Relaxed structures: Nb3Sb

In Nb3Sb, every Nb atom was replaced by Ti, V or Ta. Each began in the structure of Nb3Sb, and the atoms and the lattice relaxed within its symmetry.

Nb3Sb (Pm-3n), relaxed in rev-vdW-DF2 (Quantum ESPRESSO):
{"group": "Pm-3n", "cell": {"a": 5.269}, "sites": [["Nb", "6c", 0, 0.5, 0.25], ["Sb", "2a", 0, 0, 0]]}

Ti3Sb (Pm-3n), relaxed in rev-vdW-DF2 (Quantum ESPRESSO):
{"group": "Pm-3n", "cell": {"a": 5.18}, "sites": [["Sb", "2a", 0, 0, 0], ["Ti", "6c", 0, 0.5, 0.25]]}

V3Sb (Pm-3n), relaxed in rev-vdW-DF2 (Quantum ESPRESSO):
{"group": "Pm-3n", "cell": {"a": 4.898}, "sites": [["Sb", "2a", 0, 0, 0], ["V", "6c", 0, 0.5, 0.25]]}

Ta3Sb (Pm-3n), relaxed in rev-vdW-DF2 (Quantum ESPRESSO):
{"group": "Pm-3n", "cell": {"a": 5.269}, "sites": [["Sb", "2a", 0, 0, 0], ["Ta", "6c", 0, 0.5, 0.25]]}

V3Sb (Pm-3n), held on the lattice of Nb3Sb, relaxed in rev-vdW-DF2 (Quantum ESPRESSO):
{"group": "Pm-3n", "cell": {"a": 5.269}, "sites": [["Sb", "2a", 0, 0, 0], ["V", "6c", 0, 0.5, 0.25]]}
